Relaxed structures: Li2GaAlO4

In Li2GaAlO4, one Ga atom in 4 was replaced by Si, Zn or Cd. All runs used one cell of 32 atoms, in which the atoms and the lattice relaxed.

Si substituting for Ga in Li2GaAlO4 (C2/m), 1 in 4, relaxed in PBEsol (Quantum ESPRESSO):
{"group": "P-1", "cell": {"a": 6.499, "b": 6.501, "c": 7.587, "alpha": 65.43, "beta": 75.57, "gamma": 71.36}, "sites": [["Al", "2i", 0.1242, 0.3767, 0.8732], ["Al", "2i", 0.3738, 0.1273, 0.6229], ["Ga", "1d", 0.5, 0, 0], ["Ga", "2i", 0.2521, 0.2473, 0.2471], ["Li", "2i", 0.0609, 0.9408, 0.1846], ["Li", "2i", 0.1918, 0.8023, 0.5614], ["Li", "2i", 0.3167, 0.6922, 0.9245], ["Li", "2i", 0.4288, 0.5632, 0.3106], ["O", "2i", 0.0246, 0.6957, 0.8617], ["O", "2i", 0.0967, 0.1941, 0.5274], ["O", "2i", 0.128, 0.5799, 0.2468], ["O", "2i", 0.2258, 0.0581, 0.8874], ["O", "2i", 0.2505, 0.4576, 0.5935], ["O", "2i", 0.364, 0.9065, 0.2851], ["O", "2i", 0.3887, 0.3431, 0.9627], ["O", "2i", 0.4728, 0.8067, 0.6398], ["Si", "1g", 0, 0.5, 0.5]]}

Zn substituting for Ga in Li2GaAlO4 (C2/m), 1 in 4, spin-polarized, relaxed in PBEsol (Quantum ESPRESSO):
{"group": "P-1", "cell": {"a": 6.471, "b": 6.474, "c": 7.576, "alpha": 75.34, "beta": 65.42, "gamma": 71.69}, "sites": [["Al", "2i", 0.1261, 0.3755, 0.6244], ["Al", "2i", 0.3758, 0.1255, 0.8748], ["Ga", "1f", 0.5, 0, 0.5], ["Ga", "2i", 0.2498, 0.2519, 0.2486], ["Li", "2i", 0.0614, 0.9327, 0.8135], ["Li", "2i", 0.1904, 0.8118, 0.432], ["Li", "2i", 0.3069, 0.689, 0.0635], ["Li", "2i", 0.438, 0.5598, 0.6867], ["O", "2i", 0.0558, 0.224, 0.8896], ["O", "2i", 0.0862, 0.6414, 0.7147], ["O", "2i", 0.1663, 0.1111, 0.5279], ["O", "2i", 0.1972, 0.522, 0.3566], ["O", "2i", 0.3016, 0.9794, 0.143], ["O", "2i", 0.3431, 0.3855, 0.9703], ["O", "2i", 0.4153, 0.8607, 0.7785], ["O", "2i", 0.4483, 0.2715, 0.6067], ["Zn", "1c", 0, 0.5, 0]]}

Cd substituting for Ga in Li2GaAlO4 (C2/m), 1 in 4, spin-polarized, relaxed in PBEsol (Quantum ESPRESSO):
{"group": "P-1", "cell": {"a": 6.518, "b": 6.548, "c": 7.67, "alpha": 75.11, "beta": 65.36, "gamma": 71.92}, "sites": [["Al", "2i", 0.1286, 0.3742, 0.6196], ["Al", "2i", 0.3792, 0.1211, 0.8724], ["Cd", "1c", 0, 0.5, 0], ["Ga", "1f", 0.5, 0, 0.5], ["Ga", "2i", 0.2524, 0.2512, 0.2491], ["Li", "2i", 0.0621, 0.9392, 0.8075], ["Li", "2i", 0.1903, 0.8131, 0.4315], ["Li", "2i", 0.3054, 0.6956, 0.069], ["Li", "2i", 0.4434, 0.5571, 0.6824], ["O", "2i", 0.0635, 0.2116, 0.8789], ["O", "2i", 0.0894, 0.6455, 0.6981], ["O", "2i", 0.17, 0.1118, 0.5251], ["O", "2i", 0.1967, 0.5212, 0.3544], ["O", "2i", 0.2999, 0.983, 0.1435], ["O", "2i", 0.3612, 0.3728, 0.968], ["O", "2i", 0.4163, 0.8606, 0.7768], ["O", "2i", 0.4492, 0.2704, 0.6056]]}
